Crystal record: CoNi2 (Immm)

The starting structure is a calculated one from the Alexandria database (agm002144554).

The geometry is from PBEsol (our DFT code, 420 eV cutoff) under symmetry constraints. Single-point runs followed with the hybrid HSE06 (our DFT code). Values from the machine-learned potential MACE-MPA-0 follow a separate relaxation.

Computing times, on virtual CPUs of a shared AMD EPYC server
Method | k-points | One run
PBEsol (our DFT code) | 15×15×15 | 84 s on 1 CPU
r2SCAN (VASP) | 15×15×15 | not given
MS-B86bl (VASP) | 15×15×15 | not given
HSE06 (our DFT code) | 14×14×14 | 36 s on 16 CPUs
HISS (our DFT code) | 14×14×14 | 38 s on 16 CPUs
MACE-MPA-0 | n/a | under 1 s on 1 CPU
PBEsol+DMFT (w2dynamics) | 14×14×14 | not given
One run is the wall time to compute the 3-atom cell from scratch, at fixed geometry with those k-points, plus any analysis of its bands, orbitals and charges, which differs between methods. DMFT's k-points and times are for primitive cells, which can have fewer atoms, and one run covers its bands and all the iterations of its loop.

HSE06 tends to make a metal's bands too wide and its moments too large, so a GGA is often nearer to measurement. The density of states is a broadened average over interpolated bands, and can be 20% or more from the value at the Fermi level itself. Bulk CoNi2 was computed with parallel spins. At its relaxed geometry under PBEsol, the lower of two antiparallel starts ends about 70 meV per magnetic atom higher, and no other order was tried.

data_CoNi2
_symmetry_space_group_name_H-M 'Immm'
_symmetry_Int_Tables_number 71
_cell_length_a 2.443
_cell_length_b 3.478
_cell_length_c 7.334
_cell_angle_alpha 90
_cell_angle_beta 90
_cell_angle_gamma 90
loop_
_atom_site_label
_atom_site_fract_x
_atom_site_fract_y
_atom_site_fract_z
Co1 0 0 0
Ni1 0 0 0.3343

At 0 K, PBEsol finds no imaginary vibration at the zone centre.

Property | Method and value
Formation energy (eV/atom) | PBEsol gives −0.016, MACE-MPA-0 gives −0.004
Spin moment per atom (μB) | PBEsol gives 0.98, HSE06 gives 1.14
Volume per atom (Å³) | PBEsol gives 10.38, MACE-MPA-0 gives 10.95
Bulk modulus (GPa) | PBEsol gives 236, MACE-MPA-0 gives 221
Density of states at E_F (states/eV per atom) | PBEsol gives 0.91, HSE06 gives 0.32
Shear modulus (GPa) | PBEsol gives 122, MACE-MPA-0 gives 111

It has no band gap in PBEsol, and the states at the Fermi level are mainly Ni d and Co d. It has none in HSE06 or HISS either. Dynamical mean-field theory (PBEsol+DMFT in w2dynamics; U = 7.3 eV and J = 0.88 eV on Co d; U = 8.5 eV and J = 0.93 eV on Ni d) describes the paramagnet at 600 K. Such results depend on U and J. The paramagnet is a metal whose quasiparticles are damped, so its mass enhancement is rough. It has a mass enhancement of 2.5 and unscreened d moments of up to 1.1 μB.

A sample of this composition has been made, with a cell that fits Fm-3m (Nesterov et al., 2022).